Tetragonal CoZr4N5 from first principles

This crystal was derived from MgZr4N5 (I4/m) by replacing Mg by Co.

Our DFT code relaxed the cell in r2SCAN, with our DFT code's soft PAW datasets, plane waves to 500 eV, Gaussian smearing of 0.1 eV. A copy was also relaxed with the hybrid HSE06 (our DFT code) and PBEsol (our DFT code).

Computing times, on virtual CPUs of a shared AMD EPYC server
Method | k-points | One run
r2SCAN (our DFT code) | 8×8×8 | 1.7 min on 1 CPU
PBEsol (our DFT code) | 8×8×8 | 60 s on 1 CPU
MS0 (VASP) | 8×8×8 | not given
r2SCAN+rVV10 (our DFT code) | 8×8×8 | 79 s on 2 CPUs
HSE06 (our DFT code) | 8×8×8 | 40 s on 16 CPUs
PBEsol+DMFT (w2dynamics) | 8×8×8 | not given
One run is the wall time to compute the 10-atom cell from scratch, at fixed geometry with those k-points, plus any analysis of its bands, orbitals and charges, which differs between methods. DMFT's k-points and times are for primitive cells, which can have fewer atoms, and one run covers its bands and all the iterations of its loop.

A machine-learned potential finds that this structure, once disturbed, distorts and gains at least 17 meV per atom. HSE06 tends to make a metal's bands too wide and its moments too large, so a GGA is often nearer to measurement. The density of states is a broadened average over interpolated bands, and can be 20% or more from the value at the Fermi level itself. Bulk CoZr4N5 was computed with parallel spins. At its relaxed geometry under PBEsol, the lower of two antiparallel starts ends about 70 meV per magnetic atom lower, so the moment, gap and stability given are not the ground state's.

The crystal is tetragonal (I4/m). Its primitive cell in extended XYZ format, in Å:
10
Lattice="-3.5922 3.5922 2.2633 3.5922 -3.5922 2.2633 3.5922 3.5922 -2.2633" pbc="T T T"
N 0 0 2.263
N 4.976 0.723 0
N -1.384 2.869 2.263
N 0.723 2.209 0
N 2.869 1.384 2.263
Co 0 0 0
Zr 2.819 1.459 0
Zr 0.774 2.134 2.263
Zr 1.459 4.366 0
Zr 2.134 -0.774 2.263

At 0 K, PBEsol finds it unstable in this magnetic order.

Property | r2SCAN | HSE06 | PBEsol
Formation energy (eV/atom) | −1.584 | −1.555 | −1.483
Spin moment per atom (μB) | 0.24 | 0.23 | 0.25
Volume per atom (Å³) | 11.68 | 11.56 | 11.39
Density of states at E_F (states/eV per atom) | 0.23 | 0.16 | 0.27
Highest phonon at Γ (cm⁻¹) | n/a | n/a | 557

It has no band gap in r2SCAN, and the states at the Fermi level are mainly Zr d. It has none in HSE06 either. Dynamical mean-field theory (PBEsol+DMFT in w2dynamics; U = 8.1 eV and J = 0.88 eV on Co d; a static U of 6 eV on N p) describes the paramagnet at 600 K. Such results depend on U and J, and some true Mott insulators stay metals. The paramagnet is a metal whose carriers scatter off the localised d electrons of Co, so no mass enhancement is given. It has unscreened d moments of up to 1.9 μB.